Crystal record: CoAu3 (P4/mmm)

This crystal was built from NiAu3 (P4/mmm) by replacing Ni by Co.

How was it computed?
Our DFT code relaxed the cell in r2SCAN, with our DFT code's soft PAW datasets, plane waves to 500 eV, Gaussian smearing of 0.1 eV. A copy was also relaxed with the hybrid HSE06 (our DFT code) and PBEsol (our DFT code).

Computing times, on virtual CPUs of a shared Intel Xeon server
Method | k-points | One run
r2SCAN (our DFT code) | 14×14×6 | 2.1 min on 2 CPUs
r2SCAN (GPAW) | 14×14×6 | not given
PBEsol (our DFT code) | 14×14×6 | 2.4 min on 1 CPU
SCAN+rVV10 (VASP) | 14×14×6 | not given
r2SCAN (our DFT code, second run) | 14×14×6 | 1.8 min on 4 CPUs
HSE06 (our DFT code) | 11×11×5 | 85 s on 8 CPUs
HSE12s (our DFT code) | 11×11×5 | 95 s on 8 CPUs
PBEsol+DMFT (w2dynamics) | 20×20×8 | not given
One run is the wall time to compute the 4-atom cell from scratch, at fixed geometry with those k-points, plus any analysis of its bands, orbitals and charges, which differs between methods. DMFT's k-points and times are for primitive cells, which can have fewer atoms, and one run covers its bands and all the iterations of its loop.

A machine-learned potential finds that this structure, once disturbed, distorts and gains at least 5 meV per atom. r2SCAN tends to overstate a metal's moments. HSE06 tends to make a metal's bands too wide and its moments too large, so a GGA is often nearer to measurement. Bulk CoAu3 was computed with parallel spins. At its relaxed geometry under PBEsol, the lower of two antiparallel starts ends about 20 meV per magnetic atom lower, so the moment, gap and stability given are not the ground state's.

What does the calculation predict?
Method | Formation energy (eV/atom) | Spin moment per atom (μB) | Volume per atom (Å³) | Bulk modulus (GPa)
r2SCAN | 0.082 | 0.53 | 16.16 | n/a
HSE06 | −0.087 | 0.61 | 16.48 | n/a
PBEsol | 0.145 | 0.45 | 15.48 | 178

It has no band gap in r2SCAN. It has none in HSE06 or HSE12s either. Dynamical mean-field theory (PBEsol+DMFT in w2dynamics; U = 7.3 eV and J = 0.88 eV on Co d) describes the paramagnet at 600 K. Such results depend on U and J. The paramagnet is a bad metal, in which d electrons of Co scatter too strongly to form quasiparticles, so it has no mass enhancement. It has unscreened d moments of up to 1.8 μB.

What is known of its stability?
At 0 K, r2SCAN finds no imaginary vibration at the zone centre, though the machine-learned potential MACE-MPA-0 finds it unstable, with imaginary vibration in a supercell of 64 atoms (down to 72i cm⁻¹). In r2SCAN it is unstable against its elements.

Where are the atoms?
data_CoAu3
_symmetry_space_group_name_H-M 'P4/mmm'
_symmetry_Int_Tables_number 123
_cell_length_a 2.869
_cell_length_b 2.869
_cell_length_c 7.85
_cell_angle_alpha 90
_cell_angle_beta 90
_cell_angle_gamma 90
loop_
_atom_site_label
_atom_site_fract_x
_atom_site_fract_y
_atom_site_fract_z
Co1 0 0 0
Au1 0 0 0.5
Au2 0.5 0.5 0.2262